Crystal record: VFe2Pd4Pt2 (C2/m)

VFe2Pd4Pt2 was derived from VFe2Pd6 (Fmmm) by replacing 33.3% of the Pd by Pt in an ordered pattern.

Structure relaxed by r2SCAN in a DFT program. Relaxed separately: the machine-learned potential MACE-MPA-0.

Computing times, on virtual CPUs of a shared AMD EPYC server
Method | k-points | One run
r2SCAN | 10×10×10 | 2.5 min on 6 CPUs
MACE-MPA-0 | n/a | under 1 s on 1 CPU
One run is the wall time to compute the 9-atom cell from scratch, at fixed geometry with those k-points, plus any analysis of its bands, orbitals and charges, which differs between methods.

r2SCAN tends to overstate a metal's moments. Bulk VFe2Pd4Pt2 was computed with parallel spins. At its relaxed geometry under PBEsol, the lower of two antiparallel starts ends about 25 meV per magnetic atom higher, and no other order was tried.

Property | Method and value
Formation energy (eV/atom) | MACE-MPA-0 gives −0.247
Volume per atom (Å³) | MACE-MPA-0 gives 14.50
Bulk modulus (GPa) | MACE-MPA-0 gives 183

At 0 K, MACE-MPA-0 finds no imaginary vibration in a supercell of 72 atoms. Its r2SCAN energy of mixing from VFe2Pd6 and VFe2Pt6 in the Fmmm structure is −11 meV/atom.

The crystal is monoclinic, C2/m (No. 12), with a = 11.261 Å, b = 3.900 Å, c = 8.106 Å, β = 133.7°. Its sites are V 2a (0, 0, 0); Fe 4i (0.6637, 0, 0.327); Pd 4i (0.3411, 0, 0.001), 4i (0.0071, 0, 0.333); Pt 4i (0.3207, 0, 0.335).